Relaxed structures: Co5NiAg2

One point defect at a time was put into Co5NiAg2: Co vacancy (site 1 of 5); Co vacancy (site 2 of 5); Ag vacancy (next to 2 Ag and 11 Co). The perfect cell has 24 atoms. Its lattice was held, and the atoms relaxed.

Co5NiAg2 (Cm), spin-polarized, relaxed in PBEsol:
{"group": "Cm", "cell": {"a": 9.084, "b": 2.587, "c": 8.756, "beta": 109.98}, "sites": [["Ag", "2a", 0.1087, 0, 0.9199], ["Ag", "2a", 0.3906, 0, 0.3289], ["Co", "2a", 0.1151, 0.5, 0.1893], ["Co", "2a", 0.1187, 0.5, 0.6462], ["Co", "2a", 0.1617, 0, 0.4379], ["Co", "2a", 0.3803, 0.5, 0.5995], ["Co", "2a", 0.3842, 0.5, 0.0632], ["Ni", "2a", 0.3408, 0, 0.815]]}

A neutral Co vacancy (site 1 of 5) in Co5NiAg2 (Cm), 24-atom cell, spin-polarized, relaxed in PBEsol:
23
Lattice="-4.5324 -3.8807 -0.2946 -4.5324 3.8807 -0.2946 3.52 0 -8.0172" pbc="T T T"
Ag -2.333 1.303 -7.798
Ag -2.261 -1.294 -7.727
Ag 2.199 -0.01 -7.504
Ni -0.254 -2.621 -6.755
Ni -0.254 0.034 -6.755
Ni -0.254 2.587 -6.71
Co -3.328 -2.603 -5.56
Co -3.328 0.016 -5.56
Co -3.371 2.587 -5.591
Co -5.875 0.007 -5.327
Co -1.345 -1.294 -5.023
Co -1.343 1.286 -5.033
Co -4.413 -1.294 -3.899
Co -4.45 1.274 -3.903
Co 0.083 0.019 -3.608
Ag -2.348 2.587 -2.899
Ag -2.376 -2.578 -2.761
Ag -2.376 -0.009 -2.761
Co -4.876 -2.587 -1.859
Co -4.876 -0.001 -1.859
Co -4.832 2.587 -1.928
Co -7.801 -0.066 -1.01
Co -3.268 1.36 -0.716

A neutral Co vacancy (site 2 of 5) in Co5NiAg2 (Cm), 24-atom cell, spin-polarized, relaxed in PBEsol:
23
Lattice="-4.5324 -3.8807 -0.2946 -4.5324 3.8807 -0.2946 3.52 0 -8.0172" pbc="T T T"
Ag -2.275 -1.292 -7.697
Ag -2.275 1.292 -7.697
Ag 2.284 0 -7.468
Ni -4.721 -1.279 -6.943
Ni -4.721 1.279 -6.943
Ni -0.221 0 -6.73
Co -3.339 -2.651 -5.537
Co -3.339 2.651 -5.537
Co -5.896 0 -5.352
Co -1.407 -1.272 -5.032
Co -1.407 1.272 -5.032
Co -4.419 -1.259 -4.011
Co -4.419 1.259 -4.011
Co 0.027 0 -3.601
Ag -2.376 -2.587 -2.876
Ag -2.376 2.587 -2.876
Ag -2.408 0 -2.836
Co -4.894 -2.56 -1.916
Co -4.875 0 -1.902
Co -4.894 2.56 -1.916
Co -7.791 0 -0.996
Co -3.264 -1.317 -0.706
Co -3.264 1.317 -0.706

A neutral Ag vacancy (next to 2 Ag and 11 Co) in Co5NiAg2 (Cm), 24-atom cell, spin-polarized, relaxed in PBEsol:
23
Lattice="-4.5324 -3.8807 -0.2946 -4.5324 3.8807 -0.2946 3.52 0 -8.0172" pbc="T T T"
Ag -2.276 -1.296 -7.732
Ag -2.276 1.296 -7.732
Ag 2.262 0 -7.429
Ni -0.205 -2.574 -6.748
Ni -0.208 0 -6.73
Ni -0.205 2.574 -6.748
Co -3.342 -2.596 -5.507
Co -3.325 0 -5.54
Co -3.342 2.596 -5.507
Co -5.854 0 -5.328
Co -1.338 -1.278 -5.017
Co -1.338 1.278 -5.017
Co -4.438 -1.259 -3.875
Co -4.438 1.259 -3.875
Co -0.007 0 -3.553
Ag -2.381 -2.467 -2.89
Ag -2.381 2.467 -2.89
Co -4.915 -2.595 -1.875
Co -4.961 0 -1.898
Co -4.915 2.595 -1.875
Co -7.76 0 -1.07
Co -3.255 -1.233 -0.787
Co -3.255 1.233 -0.787
